Sc5PdGa4 (P4/mmm)

The starting structure is a calculated one from the Alexandria database (agm003644568).

Method
r2SCAN: meta-GGA DFT (our DFT code), gave the structure
HSE06: hybrid DFT (our DFT code), at the r2SCAN geometry
PBEsol: plane-wave DFT (our DFT code), relaxed for itself
PET-OMAD-S: machine-learned potential, relaxed for itself

Computing times, on virtual CPUs of a shared AMD EPYC server
Method | k-points | One run
r2SCAN (our DFT code) | 10×10×2 | 57 s on 1 CPU
r2SCAN (VASP) | 10×10×2 | not given
PBEsol (our DFT code) | 10×10×2 | 37 s on 1 CPU
r2SCAN+SOC (our DFT code) | 10×10×2 | 1.9 min on 2 CPUs
HSE06 (our DFT code) | 10×10×2 | 65 s on 6 CPUs
PET-OMAD-S | n/a | under 1 s on 1 CPU
One run is the wall time to compute the 10-atom cell from scratch, at fixed geometry with those k-points, plus any analysis of its bands, orbitals and charges, which differs between methods.

HSE06 tends to make a metal's bands too wide and its moments too large, so a GGA is often nearer to measurement. The density of states is a broadened average over interpolated bands, and can be 20% or more from the value at the Fermi level itself.

Properties
Formation energy (eV/atom): r2SCAN gives −0.719, PBEsol gives −0.701, PET-OMAD-S gives −0.700
Volume per atom (Å³): r2SCAN gives 18.52, PBEsol gives 18.02, PET-OMAD-S gives 18.01
Bulk modulus (GPa): PBEsol gives 91, PET-OMAD-S gives 87
Density of states at E_F (states/eV per atom): r2SCAN gives 0.39, HSE06 gives 0.30, PBEsol gives 0.43
Shear modulus (GPa): PBEsol gives 39, PET-OMAD-S gives 36
Debye temperature from elasticity (K): PBEsol gives 337, PET-OMAD-S gives 323
Highest phonon at Γ (cm⁻¹): PBEsol gives 261, PET-OMAD-S gives 249

It has no band gap in r2SCAN, and the states at the Fermi level are mainly Sc d. It has none in HSE06 either.

Stability
At 0 K, PBEsol finds no imaginary vibration at the zone centre.

Structure
The crystal is tetragonal (P4/mmm). Its primitive cell in extended XYZ format, in Å:
10
Lattice="3.352 0 0 0 3.352 0 0 0 16.4856" pbc="T T T"
Sc 0 0 0
Sc 0 0 3.332
Sc 0 0 13.154
Sc 0 0 6.652
Sc 0 0 9.833
Ga 1.676 1.676 1.666
Ga 1.676 1.676 14.819
Ga 1.676 1.676 4.995
Ga 1.676 1.676 11.49
Pd 1.676 1.676 8.243